Computed properties of KMnSbI6 (P312)

The starting structure is a calculated one from the Alexandria database (agm005100116).

Method
We optimised the atoms and lattice with plane-wave HSE06, keeping the symmetry. For comparison we relaxed it with r2SCAN and the machine-learned potential MACE-MPA-0.

Computing times, on virtual CPUs of a shared Intel Xeon server
Method | k-points | One run
HSE06 | 2×2×2 | 98 s on 2 CPUs
r2SCAN | 4×4×3 | 2.2 min on 4 CPUs
r2SCAN+rVV10 | 4×4×3 | 98 s on 2 CPUs
HISS | 2×2×2 | 2.8 min on 2 CPUs
MACE-MPA-0 | n/a | under 1 s on 1 CPU
PBEsol+DMFT (w2dynamics) | 6×6×4 | not given
One run is the wall time to compute the 9-atom cell from scratch, at fixed geometry with those k-points, plus any analysis of its bands, orbitals and charges, which differs between methods. Semilocal runs correct the energies, forces and stresses of HSE06 for a coarse k-mesh, and a single run's time leaves them out. DMFT's k-points and times are for primitive cells, which can have fewer atoms, and one run covers its bands and all the iterations of its loop.

Spin-orbit coupling is left out of the properties listed below, though the crystal holds I and Sb. The formation energy's elemental references include the I2 molecule and antiferromagnetic fcc Mn. The HSE06 k-mesh is coarse, which can put its gap about 0.05 eV off. Bulk KMnSbI6 was computed with parallel spins. At its relaxed geometry under PBEsol, the lower of two antiparallel starts ends within 15 meV per magnetic atom, so the true order is left open.

Properties
Property | Method and value
Band gap (eV) | HSE06 gives 3.13, r2SCAN gives 2.56
Formation energy (eV/atom) | HSE06 gives −0.916, r2SCAN gives −0.973, MACE-MPA-0 gives −0.813
Spin moment per atom (μB) | HSE06 gives 0.56, r2SCAN gives 0.56
Volume per atom (Å³) | HSE06 gives 44.41, r2SCAN gives 43.38, MACE-MPA-0 gives 45.18
Bulk modulus (GPa) | MACE-MPA-0 gives 10
Harmonic-mean electron mass (m_e) | r2SCAN gives 1.514

PBEsol in a DFT program disagrees on the band gap, giving 1.69 eV. Dynamical mean-field theory (PBEsol+DMFT in w2dynamics; U = 6.8 eV and J = 0.76 eV on Mn d; a static U of 3 eV on I p and 2 eV on Sb p) describes the paramagnet at 600 K. Such results depend on U and J, and a gap is typically 0.6 eV off. The paramagnet is an insulator, whose states are 11% Mn d just below the gap and 0% just above. It has a gap of about 3.0 eV and unscreened d moments of up to 4.9 μB.

Stability
At 0 K, PBEsol in a DFT program finds no imaginary vibration at the zone centre.

Structure
{"space_group": "P312 (No. 149)", "abc_angstrom": [7.669, 7.669, 7.847], "angles": [90, 90, 120], "sites": [["K", "1a", 0, 0, 0], ["Mn", "1d", 0.3333, 0.6667, 0.5], ["Sb", "1f", 0.6667, 0.3333, 0.5], ["I", "6l", 0.0104, 0.6375, 0.2825]]}

K has 6 I at 3.59 Å; Mn has 6 I at 2.92 Å; Sb has 6 I at 3.03 Å.